Relaxed structures: SrCa4S5

One point defect at a time was put into SrCa4S5: S vacancy (next to 5 Ca and 1 Sr); Ca vacancy (site 2 of 2); Li interstitial. The perfect cell has 30 atoms. Its lattice was held, and the atoms relaxed.

SrCa4S5 (C2/m), relaxed in r2SCAN:
{"group": "C2/m", "cell": {"a": 13.526, "b": 4.077, "c": 9.996, "beta": 119.48}, "sites": [["Ca", "4i", 0.0991, 0.5, 0.4014], ["Ca", "4i", 0.2001, 0, 0.7967], ["S", "2c", 0, 0, 0.5], ["S", "4i", 0.1046, 0.5, 0.8949], ["S", "4i", 0.203, 0, 0.3069], ["Sr", "2a", 0, 0, 0]]}

SrCa4S5 (C2/m), relaxed in r2SCAN+D4:
{"group": "C2/m", "cell": {"a": 13.486, "b": 4.064, "c": 9.966, "beta": 119.49}, "sites": [["Ca", "4i", 0.099, 0.5, 0.4012], ["Ca", "4i", 0.2002, 0, 0.7966], ["S", "2c", 0, 0, 0.5], ["S", "4i", 0.1047, 0.5, 0.8949], ["S", "4i", 0.203, 0, 0.307], ["Sr", "2a", 0, 0, 0]]}

A neutral S vacancy (next to 5 Ca and 1 Sr) in SrCa4S5 (C2/m), 30-atom cell, relaxed in r2SCAN:
29
Lattice="6.7631 -6.1153 -0.0008 6.7631 6.1153 -0.0008 -4.9186 0 8.7018" pbc="T T T"
Sr 0.026 0 0.049
S 4.83 -4.077 0.915
S 4.825 0 0.916
S 4.83 4.077 0.915
Ca 3.061 -2.049 1.764
Ca 9.817 0 1.765
Ca 3.061 2.049 1.764
S 7.998 -2.037 2.67
S 7.998 2.037 2.67
Ca 6.119 -4.063 3.494
Ca 6.132 0 3.497
Ca 6.119 4.063 3.494
S 4.3 -2.036 4.347
S -2.455 0 4.346
S 4.3 2.036 4.347
Ca 2.476 -4.08 5.212
Ca 2.464 0 5.18
Ca 2.476 4.08 5.212
S 0.609 -2.035 6.021
S 0.609 2.035 6.021
S 7.382 0 6.053
Ca 5.553 -2.033 6.932
Ca -1.211 0 6.929
Ca 5.553 2.033 6.932
S 3.78 -4.076 7.786
S 3.769 0 7.772
S 3.78 4.076 7.786
Sr 1.845 -2.039 8.699
Sr 1.845 2.039 8.699

A neutral S vacancy (next to 5 Ca and 1 Sr) in SrCa4S5 (C2/m), 30-atom cell, relaxed in PBEsol:
29
Lattice="6.6867 -6.0472 -0.0006 6.6867 6.0472 -0.0006 -4.8629 0 8.6033" pbc="T T T"
Sr 0.025 0 0.046
S 4.772 -4.032 0.904
S 4.769 0 0.905
S 4.772 4.032 0.904
Ca 3.024 -2.027 1.744
Ca 9.702 0 1.745
Ca 3.024 2.027 1.744
S 7.906 -2.014 2.642
S 7.906 2.014 2.642
Ca 6.048 -4.017 3.453
Ca 6.062 0 3.456
Ca 6.048 4.017 3.453
S 4.253 -2.014 4.298
S -2.426 0 4.295
S 4.253 2.014 4.298
Ca 2.439 0 5.125
Ca 2.45 -4.034 5.155
Ca 2.45 4.034 5.155
S 0.604 -2.012 5.951
S 7.302 0 5.986
S 0.604 2.012 5.951
Ca -1.194 0 6.849
Ca 5.493 -2.011 6.853
Ca 5.493 2.011 6.853
S 3.739 -4.032 7.698
S 3.726 0 7.682
S 3.739 4.032 7.698
Sr 1.824 -2.017 8.601
Sr 1.824 2.017 8.601

A neutral S vacancy (next to 5 Ca and 1 Sr) in SrCa4S5 (C2/m), 30-atom cell, relaxed in r2SCAN+D4:
29
Lattice="6.7428 -6.0967 -0.0008 6.7428 6.0967 -0.0008 -4.904 0 8.6754" pbc="T T T"
Sr 0.027 0 0.052
S 4.814 -4.065 0.912
S 4.809 0 0.914
S 4.814 4.065 0.912
Ca 3.049 -2.041 1.761
Ca 9.786 0 1.759
Ca 3.049 2.041 1.761
S 7.973 -2.03 2.663
S 7.973 2.03 2.663
Ca 6.102 -4.053 3.482
Ca 6.113 0 3.486
Ca 6.102 4.053 3.482
S 4.287 -2.03 4.334
S -2.448 0 4.332
S 4.287 2.03 4.334
Ca 2.47 -4.067 5.197
Ca 2.456 0 5.161
Ca 2.47 4.067 5.197
S 0.608 -2.029 6.001
S 7.362 0 6.035
S 0.608 2.029 6.001
Ca 5.538 -2.027 6.911
Ca -1.206 0 6.908
Ca 5.538 2.027 6.911
S 3.758 0 7.747
S 3.769 -4.064 7.763
S 3.769 4.064 7.763
Sr 1.839 -2.032 8.672
Sr 1.839 2.032 8.672

A neutral Ca vacancy (site 2 of 2) in SrCa4S5 (C2/m), 30-atom cell, spin-polarized, relaxed in r2SCAN:
29
Lattice="6.7631 -6.1153 -0.0008 6.7631 6.1153 -0.0008 -4.9186 0 8.7018" pbc="T T T"
S 4.844 -4.073 0.923
S 4.828 0 0.908
S 4.844 4.073 0.923
Ca 3.065 -2.03 1.796
Ca 9.834 0 1.806
Ca 3.065 2.03 1.796
S 1.239 0 2.606
S 7.999 -2.04 2.663
S 7.999 2.04 2.663
Ca 6.194 -4.123 3.477
Ca 6.099 0 3.497
Ca 6.194 4.123 3.477
S 4.376 -2.113 4.333
S 4.376 2.113 4.333
S -2.459 0 4.361
Ca 2.47 -4.041 5.206
Ca 2.47 4.041 5.206
S 0.504 -2.139 6.04
S 7.369 0 6.015
S 0.504 2.139 6.04
Ca 5.488 -1.986 6.943
Ca -1.19 0 6.911
Ca 5.488 1.986 6.943
S 3.772 -4.079 7.787
S 3.772 4.079 7.787
S 3.828 0 7.93
Sr 1.844 -2.019 8.656
Sr 8.597 0 8.666
Sr 1.844 2.019 8.656

A neutral Ca vacancy (site 2 of 2) in SrCa4S5 (C2/m), 30-atom cell, spin-polarized, relaxed in PBEsol (doubtful):
29
Lattice="6.6867 -6.0472 -0.0006 6.6867 6.0472 -0.0006 -4.8629 0 8.6033" pbc="T T T"
S 4.783 -4.023 0.908
S 4.772 0 0.896
S 4.783 4.023 0.908
Ca 3.02 -2 1.787
Ca 9.725 0 1.791
Ca 3.02 2 1.787
S 7.906 -2.012 2.635
S 1.206 0 2.566
S 7.906 2.012 2.635
Ca 6.118 -4.07 3.445
Ca 6.118 4.07 3.445
Ca 6.011 0 3.458
S 4.325 -2.096 4.274
S -2.436 0 4.317
S 4.325 2.096 4.274
Ca 2.447 -3.986 5.149
Ca 2.447 3.986 5.149
S 7.29 0 5.939
S 0.509 -2.112 5.98
S 0.509 2.112 5.98
Ca 5.434 -1.973 6.849
Ca -1.16 0 6.831
Ca 5.434 1.973 6.849
S 3.735 -4.037 7.7
S 3.735 4.037 7.7
S 3.799 0 7.85
Sr 1.827 -1.995 8.557
Sr 8.495 0 8.568
Sr 1.827 1.995 8.557

A neutral Ca vacancy (site 2 of 2) in SrCa4S5 (C2/m), 30-atom cell, spin-polarized, relaxed in r2SCAN+D4:
29
Lattice="6.7428 -6.0967 -0.0008 6.7428 6.0967 -0.0008 -4.904 0 8.6754" pbc="T T T"
S 4.828 -4.06 0.919
S 4.813 0 0.905
S 4.828 4.06 0.919
Ca 3.053 -2.024 1.791
Ca 9.803 0 1.799
Ca 3.053 2.024 1.791
S 1.236 0 2.605
S 7.974 -2.033 2.655
S 7.974 2.033 2.655
Ca 6.173 -4.109 3.465
Ca 6.079 0 3.486
Ca 6.173 4.109 3.465
S 4.358 -2.102 4.322
S -2.453 0 4.347
S 4.358 2.102 4.322
Ca 2.463 -4.029 5.191
Ca 2.463 4.029 5.191
S 0.507 -2.129 6.019
S 7.349 0 5.997
S 0.507 2.129 6.019
Ca 5.475 -1.981 6.921
Ca -1.184 0 6.889
Ca 5.475 1.981 6.921
S 3.763 -4.067 7.765
S 3.763 4.067 7.765
S 3.815 0 7.899
Sr 1.839 -2.012 8.628
Sr 8.572 0 8.642
Sr 1.839 2.012 8.628

A neutral Li interstitial in SrCa4S5 (C2/m), 30-atom cell, relaxed in r2SCAN:
31
Lattice="6.7631 -6.1153 -0.0008 6.7631 6.1153 -0.0008 -4.9186 0 8.7018" pbc="T T T"
S 4.842 -4.103 0.861
S 4.842 -0.106 0.861
S 4.75 4.011 0.949
Ca 9.757 0.114 1.587
Ca 2.994 1.793 1.587
Ca 3.063 -2.104 1.729
S 1.23 -0.069 2.627
S 7.993 1.976 2.627
S 8.076 -2.104 2.653
Li 3.649 4.011 3.034
Ca 6.116 -4.144 3.449
Ca 6.116 -0.064 3.449
Ca 6.333 4.011 3.493
S 4.296 -2.104 4.304
S 4.261 2.063 4.253
S 4.261 5.96 4.253
Ca 2.47 -4.165 5.166
Ca 2.47 -0.043 5.166
Ca 2.316 4.011 5.38
S 0.635 -2.104 6.014
S 7.306 -0.047 6.008
S 0.543 1.954 6.009
Ca 5.49 -2.104 6.885
Ca -1.232 -0.109 6.878
Ca 5.531 2.016 6.878
S 3.748 -4.183 7.711
S 3.748 -0.025 7.711
S 3.735 4.011 7.786
Sr 1.875 -2.104 8.665
Sr 1.787 1.978 8.677
Sr 1.787 6.044 8.677

A neutral Li interstitial in SrCa4S5 (C2/m), 30-atom cell, relaxed in PBEsol:
31
Lattice="6.6867 -6.0472 -0.0006 6.6867 6.0472 -0.0006 -4.8629 0 8.6033" pbc="T T T"
S 4.788 -4.055 0.848
S 4.788 -0.107 0.848
S 4.697 3.966 0.932
Ca 9.646 0.112 1.568
Ca 2.959 1.773 1.569
Ca 3.025 -2.081 1.711
S 7.978 -2.081 2.624
S 1.214 -0.067 2.598
S 7.901 1.953 2.598
Li 3.607 3.966 3
Ca 6.046 -4.097 3.408
Ca 6.046 -0.064 3.408
Ca 6.259 3.966 3.453
S 4.214 2.036 4.208
S 4.214 5.897 4.208
S 4.247 -2.081 4.257
Ca 2.443 -4.119 5.109
Ca 2.443 -0.042 5.109
Ca 2.291 3.966 5.322
S 0.632 -2.081 5.947
S 7.223 -0.044 5.94
S 0.536 1.93 5.941
Ca 5.431 -2.081 6.808
Ca -1.216 -0.109 6.801
Ca 5.471 1.995 6.8
S 3.706 -4.138 7.622
S 3.706 -0.024 7.622
S 3.696 3.966 7.702
Sr 1.857 -2.081 8.567
Sr 1.767 1.956 8.579
Sr 1.767 5.977 8.579

A neutral Li interstitial in SrCa4S5 (C2/m), 30-atom cell, relaxed in r2SCAN+D4:
31
Lattice="6.7428 -6.0967 -0.0008 6.7428 6.0967 -0.0008 -4.904 0 8.6754" pbc="T T T"
S 4.827 -4.09 0.858
S 4.827 -0.106 0.858
S 4.735 3.999 0.944
Ca 9.727 0.112 1.583
Ca 2.984 1.789 1.583
Ca 3.052 -2.098 1.724
S 8.05 -2.098 2.645
S 1.225 -0.068 2.62
S 7.968 1.969 2.619
Li 3.638 3.999 3.025
Ca 6.097 -4.131 3.437
Ca 6.097 -0.064 3.437
Ca 6.311 3.999 3.481
S 4.249 2.055 4.241
S 4.249 5.942 4.241
S 4.283 -2.098 4.291
Ca 2.463 -4.152 5.151
Ca 2.463 -0.043 5.151
Ca 2.31 3.999 5.364
S 0.634 -2.098 5.996
S 7.284 -0.046 5.989
S 0.542 1.947 5.99
Ca 5.475 -2.098 6.865
Ca -1.227 -0.109 6.858
Ca 5.515 2.01 6.857
S 3.737 -4.17 7.687
S 3.737 -0.025 7.687
S 3.726 3.999 7.763
Sr 1.87 -2.098 8.638
Sr 1.782 1.972 8.65
Sr 1.782 6.026 8.65
